Relaxed structures: YSc2N3

Biaxial strain was applied to YSc2N3 in the (001) plane. Positive strain is tensile. Indices refer to the conventional cell of the ordered crystal (C2/m). On the cubic axes of the simpler crystal in which Sc and Y aren't told apart, (001) is of the type {111}. The atoms and the rest of the lattice relaxed, so that the only stress is the imposed one.

YSc2N3 (C2/m), +0.5% biaxial strain in the (001) plane, relaxed in PBE:
{"group": "C2/m", "cell": {"a": 5.728, "b": 9.924, "c": 5.685, "beta": 109.58}, "sites": [["N", "4i", 0.2373, 0.5, 0.2408], ["N", "8j", 0.2483, 0.3383, 0.7598], ["Sc", "2a", 0, 0, 0], ["Sc", "2d", 0, 0.5, 0.5], ["Sc", "4g", 0, 0.3368, 0], ["Y", "4h", 0, 0.1672, 0.5]]}

YSc2N3 (C2/m), +1% biaxial strain in the (001) plane, relaxed in PBE:
{"group": "C2/m", "cell": {"a": 5.756, "b": 9.974, "c": 5.676, "beta": 109.71}, "sites": [["N", "4i", 0.2373, 0.5, 0.2409], ["N", "8j", 0.2482, 0.3384, 0.7597], ["Sc", "2a", 0, 0, 0], ["Sc", "2d", 0, 0.5, 0.5], ["Sc", "4g", 0, 0.3371, 0], ["Y", "4h", 0, 0.1673, 0.5]]}

YSc2N3 (C2/m), +1.5% biaxial strain in the (001) plane, relaxed in PBE:
{"group": "C2/m", "cell": {"a": 5.785, "b": 10.023, "c": 5.668, "beta": 109.83}, "sites": [["N", "4i", 0.2373, 0.5, 0.2409], ["N", "8j", 0.248, 0.3384, 0.7595], ["Sc", "2a", 0, 0, 0], ["Sc", "2d", 0, 0.5, 0.5], ["Sc", "4g", 0, 0.3374, 0], ["Y", "4h", 0, 0.1673, 0.5]]}

YSc2N3 (C2/m), +1.5% biaxial strain in the (001) plane, other dimensions held, relaxed in PBE:
{"group": "C2/m", "cell": {"a": 5.785, "b": 10.023, "c": 5.702, "beta": 109.73}, "sites": [["N", "4i", 0.2373, 0.5, 0.2408], ["N", "8j", 0.248, 0.3384, 0.7593], ["Sc", "2a", 0, 0, 0], ["Sc", "2d", 0, 0.5, 0.5], ["Sc", "4g", 0, 0.3374, 0], ["Y", "4h", 0, 0.1673, 0.5]]}
